Relaxed structures: In2Se

Films of In2Se were cut with (0001), (10-10), (11-20) or (10-11) faces. Each has the bulk's composition, and bare surfaces. The in-plane lattice was held at the bulk's, and all atoms relaxed.

In2Se (P-3m1), relaxed in PBEsol (Quantum ESPRESSO):
{"group": "P-3m1", "cell": {"a": 4.036, "c": 5.537}, "sites": [["In", "2d", "1/3", "2/3", 0.3133], ["Se", "1a", 0, 0, 0]]}

The (0001) surface of In2Se (P-3m1), 11.1 Å film, relaxed in r2SCAN (VASP):
6
Lattice="4.1517 0 0 -2.0758 3.5955 0 0 0 22.0271" pbc="T T F"
In 2.076 1.198 6.504
Se 0 0 8.299
In 0 2.397 9.983
In 2.076 1.198 12.044
Se 0 0 13.728
In 0 2.397 15.523

The (0001) surface of In2Se (P-3m1), 11.1 Å film, relaxed in PBEsol (Quantum ESPRESSO):
6
Lattice="4.0352 0 0 -2.0176 3.4945 0 0 0 22.0271" pbc="T T F"
In 2.018 1.165 6.463
Se 0 0 8.301
In 0 2.33 9.987
In 2.018 1.165 12.04
Se 0 0 13.726
In 0 2.33 15.564

The (10-10) surface of In2Se (P-3m1), 10.5 Å film, relaxed in r2SCAN (VASP):
9
Lattice="4.1517 0 0 0 5.5361 0 0 0 22.3422" pbc="T T F"
In 0 1.731 6.328
Se 2.076 0.135 7.634
In 0 3.893 8.681
In 2.076 1.742 9.932
Se 0 0 11.171
In 2.076 3.794 12.41
In 0 1.643 13.661
Se 2.076 5.401 14.708
In 0 3.805 16.014

The (10-10) surface of In2Se (P-3m1), 10.5 Å film, relaxed in PBEsol (Quantum ESPRESSO):
9
Lattice="4.0352 0 0 0 5.5392 0 0 0 22.3422" pbc="T T F"
In 0 1.824 6.489
Se 2.018 0.133 7.652
In 0 3.92 8.773
In 2.018 1.753 9.946
Se 0 0 11.171
In 2.018 3.786 12.396
In 0 1.619 13.569
Se 2.018 5.406 14.691
In 0 3.715 15.853

The (11-20) surface of In2Se (P-3m1), 8.1 Å film, relaxed in r2SCAN (VASP):
12
Lattice="5.5361 0 0 0 7.1909 0 0 0 19.0679" pbc="T T F"
In 4.103 1.13 6.407
Se 0 3.595 6.391
In 1.433 6.061 6.407
In 1.705 2.442 8.278
In 3.831 4.749 8.278
Se 0 0 8.765
Se 0 3.595 10.303
In 3.831 1.154 10.789
In 1.705 6.037 10.789
Se 0 0 12.677
In 1.433 2.465 12.661
In 4.103 4.726 12.661

The (11-20) surface of In2Se (P-3m1), 8.1 Å film, relaxed in PBEsol (Quantum ESPRESSO):
12
Lattice="5.5392 0 0 0 6.9891 0 0 0 19.0679" pbc="T T F"
Se 0 3.495 6.357
In 4.15 1.016 6.469
In 1.389 5.973 6.469
In 1.714 2.356 8.234
In 3.825 4.633 8.234
Se 0 0 8.846
Se 0 3.495 10.221
In 3.825 1.139 10.834
In 1.714 5.851 10.834
In 1.389 2.479 12.599
In 4.15 4.51 12.599
Se 0 0 12.711

The (10-11) surface of In2Se (P-3m1), 8.9 Å film, relaxed in r2SCAN (VASP):
9
Lattice="4.1517 0 0 -2.0758 6.6006 0 0 0 21.0275" pbc="T T F"
In 0 5.792 6.515
Se 2.076 1.756 7.695
In 2.076 4.446 8.542
In 0 0.964 9.402
Se 0 3.755 10.514
In 0 6.546 11.625
In 2.076 3.064 12.485
Se 2.076 5.754 13.332
In 0 1.718 14.512

The (10-11) surface of In2Se (P-3m1), 8.9 Å film, relaxed in PBEsol (Quantum ESPRESSO):
9
Lattice="4.0352 0 0 -2.0176 6.5494 0 0 0 21.0275" pbc="T T F"
In 0 5.753 6.555
Se 2.018 1.769 7.703
In 2.018 4.442 8.567
In 0 0.961 9.409
Se 0 3.726 10.514
In 0 6.49 11.619
In 2.018 3.009 12.461
Se 2.018 5.682 13.324
In 0 1.698 14.473
